Relaxed structures: Y2Ir4GeSi3

One point defect at a time was put into Y2Ir4GeSi3: Ir vacancy (site 2 of 3); Si interstitial. The perfect cell has 30 atoms. Its lattice was held, and the atoms relaxed.

Y2Ir4GeSi3 (P-4m2), relaxed in r2SCAN+SOC:
{"group": "P-4m2", "cell": {"a": 4.131, "c": 9.852}, "sites": [["Ge", "1c", 0.5, 0.5, 0.5], ["Ir", "1a", 0, 0, 0], ["Ir", "1b", 0.5, 0.5, 0], ["Ir", "2g", 0, 0.5, 0.6324], ["Si", "1d", 0, 0, 0.5], ["Si", "2g", 0, 0.5, 0.8705], ["Y", "2g", 0, 0.5, 0.2519]]}

A neutral Ir vacancy (site 2 of 3) in Y2Ir4GeSi3 (P-4m2), 30-atom cell, relaxed in r2SCAN:
{"group": "C222", "cell": {"a": 5.852, "b": 17.557, "c": 9.826}, "sites": [["Ge", "2c", 0, 0.5, 0.5], ["Ge", "4h", 0, 0.1613, 0.5], ["Ir", "2a", 0, 0, 0], ["Ir", "4g", 0, 0.1668, 0], ["Ir", "4g", 0, 0.3304, 0], ["Ir", "4k", 0.25, 0.25, 0.6247], ["Ir", "8l", 0.2475, 0.4195, 0.3606], ["Si", "2d", 0, 0, 0.5], ["Si", "4h", 0, 0.3372, 0.5], ["Si", "4k", 0.25, 0.25, 0.8661], ["Si", "8l", 0.2434, 0.4165, 0.1192], ["Y", "4k", 0.25, 0.25, 0.256], ["Y", "8l", 0.2467, 0.0848, 0.7559]]}

A neutral Ir vacancy (site 2 of 3) in Y2Ir4GeSi3 (P-4m2), 30-atom cell, relaxed in PBEsol:
{"group": "C222", "cell": {"a": 5.822, "b": 17.466, "c": 9.799}, "sites": [["Ge", "2c", 0, 0.5, 0.5], ["Ge", "4h", 0, 0.1615, 0.5], ["Ir", "2a", 0, 0, 0], ["Ir", "4g", 0, 0.1664, 0], ["Ir", "4g", 0, 0.33, 0], ["Ir", "4k", 0.25, 0.25, 0.625], ["Ir", "8l", 0.2472, 0.4194, 0.3603], ["Si", "2d", 0, 0, 0.5], ["Si", "4h", 0, 0.337, 0.5], ["Si", "4k", 0.25, 0.25, 0.8656], ["Si", "8l", 0.24, 0.4175, 0.1186], ["Y", "4k", 0.25, 0.25, 0.2549], ["Y", "8l", 0.2449, 0.085, 0.7555]]}

A neutral Ir vacancy (site 2 of 3) in Y2Ir4GeSi3 (P-4m2), 30-atom cell, relaxed in r2SCAN+SOC:
{"group": "C222", "cell": {"a": 5.842, "b": 17.526, "c": 9.852}, "sites": [["Ge", "2c", 0, 0.5, 0.5], ["Ge", "4h", 0, 0.1618, 0.5], ["Ir", "2a", 0, 0, 0], ["Ir", "4g", 0, 0.1667, 0], ["Ir", "4g", 0, 0.3305, 0], ["Ir", "4k", 0.25, 0.25, 0.6257], ["Ir", "8l", 0.2474, 0.4192, 0.361], ["Si", "2d", 0, 0, 0.5], ["Si", "4h", 0, 0.3368, 0.5], ["Si", "4k", 0.25, 0.25, 0.8663], ["Si", "8l", 0.2435, 0.4167, 0.1197], ["Y", "4k", 0.25, 0.25, 0.2552], ["Y", "8l", 0.2465, 0.0847, 0.756]]}

A neutral Si interstitial in Y2Ir4GeSi3 (P-4m2), 30-atom cell, relaxed in r2SCAN:
31
Lattice="4.1382 -4.1382 0 4.1382 8.2764 0 0 0 9.8259" pbc="T T T"
Ir 4.079 0.025 0.048
Ir 2.028 2.078 0.032
Ir 6.115 2.06 0.032
Ir 4.063 4.113 0.048
Ir 6.141 6.207 0.028
Si 1.987 0.001 1.284
Si 6.141 0 1.287
Si 6.156 4.138 1.284
Y 4.084 -2.103 2.47
Y 4.071 2.069 2.541
Y 4.059 6.241 2.47
Ir 2.052 -0.045 3.615
Ir 6.141 0 3.596
Ir 6.091 4.183 3.615
Si 8.21 4.138 4.738
Si 4.136 -0.037 4.873
Ge 2.007 2.057 4.866
Ge 6.136 2.081 4.866
Si 4.007 4.175 4.873
Ge 6.141 6.207 4.975
Ir 4.127 -2.165 6.219
Ir 4.071 2.069 6.167
Ir 4.015 6.303 6.219
Y 2.498 -0.022 7.333
Y 6.141 0 7.31
Y 5.645 4.161 7.333
Si 8.21 4.138 7.369
Si 4.123 -2.003 8.638
Si 4.071 2.069 8.563
Si 4.02 6.141 8.638
Ir 8.21 4.138 9.758

A neutral Si interstitial in Y2Ir4GeSi3 (P-4m2), 30-atom cell, relaxed in PBEsol:
31
Lattice="4.1168 -4.1168 0 4.1168 8.2337 0 0 0 9.7988" pbc="T T T"
Ir 6.082 2.049 0.032
Ir 2.019 2.068 0.032
Ir 6.109 6.175 0.02
Ir 4.061 0.029 0.056
Ir 4.04 4.088 0.056
Si 1.973 -0.001 1.28
Si 6.109 0 1.296
Si 6.128 4.118 1.28
Y 4.065 -2.093 2.454
Y 4.05 2.058 2.527
Y 4.036 6.21 2.454
Ir 2.046 -0.052 3.6
Ir 6.109 0 3.594
Ir 6.055 4.169 3.6
Si 8.167 4.117 4.718
Ge 2.003 2.037 4.847
Ge 6.097 2.079 4.847
Si 4.111 -0.031 4.868
Si 3.99 4.148 4.868
Ge 6.109 6.175 4.972
Ir 4.112 -2.143 6.197
Ir 4.05 2.058 6.154
Ir 3.989 6.26 6.197
Y 2.48 -0.022 7.329
Y 6.109 0 7.294
Y 5.621 4.139 7.329
Si 8.167 4.117 7.343
Si 4.05 2.058 8.533
Si 4.104 -1.981 8.604
Si 3.997 6.098 8.604
Ir 8.167 4.117 9.728

A neutral Si interstitial in Y2Ir4GeSi3 (P-4m2), 30-atom cell, relaxed in r2SCAN+SOC:
31
Lattice="4.131 -4.131 0 4.131 8.2619 0 0 0 9.8524" pbc="T T T"
Ir 4.074 0.025 0.048
Ir 2.026 2.075 0.033
Ir 6.103 2.056 0.033
Ir 4.055 4.106 0.048
Ir 6.13 6.196 0.026
Si 1.984 0 1.289
Si 6.13 0 1.297
Si 6.145 4.131 1.289
Y 4.074 -2.097 2.469
Y 4.064 2.065 2.542
Y 4.054 6.228 2.469
Ir 2.047 -0.043 3.622
Ir 6.13 0 3.607
Ir 6.082 4.174 3.622
Si 8.195 4.131 4.75
Si 4.126 -0.035 4.886
Ge 2.004 2.054 4.88
Ge 6.125 2.077 4.88
Si 4.002 4.166 4.886
Ge 6.13 6.196 4.986
Ir 4.12 -2.16 6.238
Ir 4.064 2.065 6.189
Ir 4.008 6.291 6.238
Y 6.13 0 7.335
Y 2.497 -0.022 7.358
Si 8.195 4.131 7.389
Y 5.631 4.153 7.358
Si 4.064 2.065 8.586
Si 4.118 -2 8.659
Si 4.011 6.131 8.659
Ir 8.195 4.131 9.781
